Crystal record: Mg2SnGeO6 (Amm2)

This crystal was derived from MgGeO3 (Cmcm) by making a 2 + 2 superlattice of Ge and Sn (001) planes.

r2SCAN: meta-GGA DFT (VASP), gave the structure
G0W0@r2SCAN: many-body GW (VASP), at the r2SCAN geometry

Computing times, on virtual CPUs of a shared Intel Xeon server
Method | k-points | One run
r2SCAN (VASP) | 7×7×2 | 5.7 min on 2 CPUs
revM11 (VASP) | 4×4×1 | 5.8 min on 16 CPUs
HSE06 (VASP) | 4×4×1 | 4.4 min on 16 CPUs
G0W0@r2SCAN (VASP) | 5×5×1 | 38 min on 16 CPUs
evGW0@r2SCAN (VASP) | 4×4×1 | 26 min on 16 CPUs
G0W0+BSE (VASP) | 7×7×2 | 37 min on 16 CPUs
One run is the wall time to compute the 20-atom cell from scratch, at fixed geometry with those k-points, plus any analysis of its bands, orbitals and charges, which differs between methods. The time of a method with +BSE in its name includes its semilocal bands and screening, but not the run whose gap it borrows.

A machine-learned potential finds that this structure, once disturbed, distorts and gains at least 58 meV per atom. The G0W0@r2SCAN gap is rough, as its basis and k-mesh aren't fully converged. Optical values are for the mean permittivity over polarisations, from direct transitions, broadened by 0.1 eV or more, and lack excitons, local fields and phonons. They have a k-mesh of their own (12×12×4), which can leave them a few per cent off. For G0W0@r2SCAN they come from the transitions of r2SCAN, all moved by the difference between the direct gaps, which can jump by a few tenths of an eV where that gap changes its k-point or its bands. The onset of absorption is not the band gap. In tests on known crystals, it was typically 23% too low in PBEsol and 8% too low in r2SCAN. A review of the runs doubts the onset of strong absorption (10 per μm) from HSE06 (VASP), G0W0@r2SCAN (VASP) and evGW0@r2SCAN (VASP), as the result may have an error that comes from the set-up or the analysis.

{"space_group": "Amm2 (No. 38)", "abc_angstrom": [14.366, 2.908, 9.544], "angles": [90, 90, 90], "sites": [["O", "2b", 0.5, 0, 0.8904], ["O", "2a", 0, 0, 0.9295], ["O", "4c", 0.2394, 0, 0.0902], ["O", "4c", 0.3292, 0, 0.3509], ["O", "4c", 0.1455, 0, 0.3805], ["O", "4c", 0.4084, 0, 0.6273], ["O", "4c", 0.0924, 0, 0.641], ["Mg", "2b", 0.5, 0, 0.242], ["Mg", "2a", 0, 0, 0.2773], ["Mg", "4c", 0.2327, 0, 0.7409], ["Sn", "4c", 0.3695, 0, 0.989], ["Ge", "4c", 0.1199, 0, 0.0106]]}

At 0 K, the machine-learned potential MACE-MPA-0+D3(BJ) finds it unstable, with imaginary vibration in a supercell of 80 atoms (down to 33i cm⁻¹).

Method | Band gap (eV) | Formation energy (eV/atom) | Volume per atom (Å³) | Onset of strong absorption (10 per μm), in eV
r2SCAN | 3.11 | −2.216 | 9.97 | 4.76
G0W0@r2SCAN | 4.63 | n/a | n/a | 5.74

In r2SCAN the gap is nearly direct in this ordered cell; the valence edge is mainly O p; the conduction edge is mainly O s, Ge s and Sn s. The self-consistent evGW0@r2SCAN in the program VASP gives a band gap of 4.79 eV. revM11 typically makes a semiconductor's gap 4.3 eV too wide. The hybrid revM11 in the program VASP disagrees on the band gap, giving 10.05 eV. Excitons were added by the Bethe-Salpeter equation (G0W0+BSE, in VASP), on r2SCAN bands moved rigidly to the gap of G0W0@r2SCAN. The equation's k-mesh and limited bands can put its refractive index 5% off, or 10% near the absorption edge. Too narrow a borrowed gap puts the excitons too low by as much, and an index too high. In G0W0+BSE, the mean refractive index at 589 nm is 1.93.